Computed properties of Ti3RhIr8 (P2/m)

This crystal was built from Ti3RhCo8 (P2/m; itself made from TiCo3 by substitution) by replacing Co by Ir.

How was it computed?
r2SCAN: meta-GGA DFT (our DFT code), gave the structure
HSE06: hybrid DFT (our DFT code), relaxed for itself
PET-OMat-S: machine-learned potential, relaxed for itself

Computing times, on virtual CPUs of a shared AMD EPYC server
Method | k-points | One run
r2SCAN (our DFT code) | 6×8×4 | 2.1 min on 1 CPU
mBEEF (VASP) | 6×8×4 | not given
r2SCAN+rVV10 (our DFT code) | 6×8×4 | 56 s on 1 CPU
HSE06 (our DFT code) | 6×8×4 | 72 s on 8 CPUs
HSE12s (our DFT code) | 6×8×4 | 76 s on 8 CPUs
PET-OMat-S | n/a | under 1 s on 1 CPU
One run is the wall time to compute the 12-atom cell from scratch, at fixed geometry with those k-points, plus any analysis of its bands, orbitals and charges, which differs between methods.

HSE06 tends to make a metal's bands too wide and its moments too large, so a GGA is often nearer to measurement. The density of states is a broadened average over interpolated bands, and can be 20% or more from the value at the Fermi level itself.

What does the calculation predict?
Property | Method and value
Formation energy (eV/atom) | r2SCAN gives −0.771, HSE06 gives −0.855, PET-OMat-S gives −0.715
Volume per atom (Å³) | r2SCAN gives 14.24, HSE06 gives 14.06, PET-OMat-S gives 14.52
Bulk modulus (GPa) | r2SCAN gives 312, PET-OMat-S gives 280
Density of states within 0.4 eV of E_F (states/eV per atom) | r2SCAN gives 0.72, HSE06 gives 0.55

It has no band gap in r2SCAN, and the states at the Fermi level are mainly Ir d. It has none in HSE06 or HSE12s either.

What is known of its stability?
At 0 K, PBEsol in our DFT code finds no imaginary vibration at the zone centre.

Where are the atoms?
data_Ti3RhIr8
_symmetry_space_group_name_H-M 'P2/m'
_symmetry_Int_Tables_number 10
_cell_length_a 5.443
_cell_length_b 3.846
_cell_length_c 8.601
_cell_angle_alpha 90
_cell_angle_beta 108.34
_cell_angle_gamma 90
loop_
_atom_site_label
_atom_site_fract_x
_atom_site_fract_y
_atom_site_fract_z
Ti1 0 0 0
Ti2 0.6666 0 0.3332
Ir1 0.1663 0 0.333
Ir2 0.3324 0.5 0.1665
Ir3 0.1669 0.5 0.8326
Ir4 0 0.5 0.5
Ir5 0.5 0 0
Rh1 0.5 0.5 0.5